Crystal record: Au2BrCl (I-4m2)

This crystal was modelled from AuCl (I41/amd) by replacing 50% of the Cl by Br in an ordered pattern.

VASP relaxed the cell in PBE+D3(BJ), with PBE PAW potentials (Cl, Br, Au), a 450 eV cutoff, Gaussian smearing of 0.02 eV. That geometry also served for G0W0@PBEsol (VASP).

Computing times, on virtual CPUs of a shared server
Method | k-points | One run
PBE+D3(BJ) (VASP) | 5×5×5 | not given
r2SCAN+D3(BJ) (GPAW) | 5×5×5 | 6.1 min on 2 CPUs
HSE06 (VASP) | 3×3×3 | not given
G0W0@PBEsol (VASP) | 2×2×2 | not given
One run is the wall time to compute the 8-atom cell from scratch, at fixed geometry with those k-points, plus any analysis of its bands, orbitals and charges, which differs between methods.

The G0W0@PBEsol gap is rough, as its k-mesh is coarse. The formation energy's elemental references include the Br2 molecule.

The crystal is tetragonal (I-4m2). Its primitive cell in JSON:
{"lattice_angstrom": [[-3.4559, 3.4559, 4.3989], [3.4559, -3.4559, 4.3989], [3.4559, 3.4559, -4.3989]], "species": ["Br", "Br", "Cl", "Cl", "Au", "Au", "Au", "Au"], "fractional": [[0.6923, 0.6923, 0.0], [0.3077, 0.3077, 0.0], [0.4378, 0.9378, 0.5], [0.0622, 0.5622, 0.5], [0.8811, 0.625, 0.744], [0.8629, 0.1189, 0.744], [0.375, 0.1189, 0.256], [0.8811, 0.1371, 0.256]]}

At 0 K, PBE+D3(BJ) finds no imaginary vibration at the zone centre, though the machine-learned potential PET-MAD-S 1.6+D3(BJ) finds a vibration that is very soft or unstable.

Property | Method and value
Band gap (eV) | PBE+D3(BJ) gives 1.60, G0W0@PBEsol gives 2.24
Formation energy (eV/atom) | PBE+D3(BJ) gives −0.180
Volume per atom (Å³) | PBE+D3(BJ) gives 26.27
Mean static permittivity | PBE+D3(BJ) gives 6.0

In PBE+D3(BJ) the gap is direct; the conduction edge is mainly Au p. LDA in the program GPAW disagrees on the volume per atom, giving 24.28 Å³.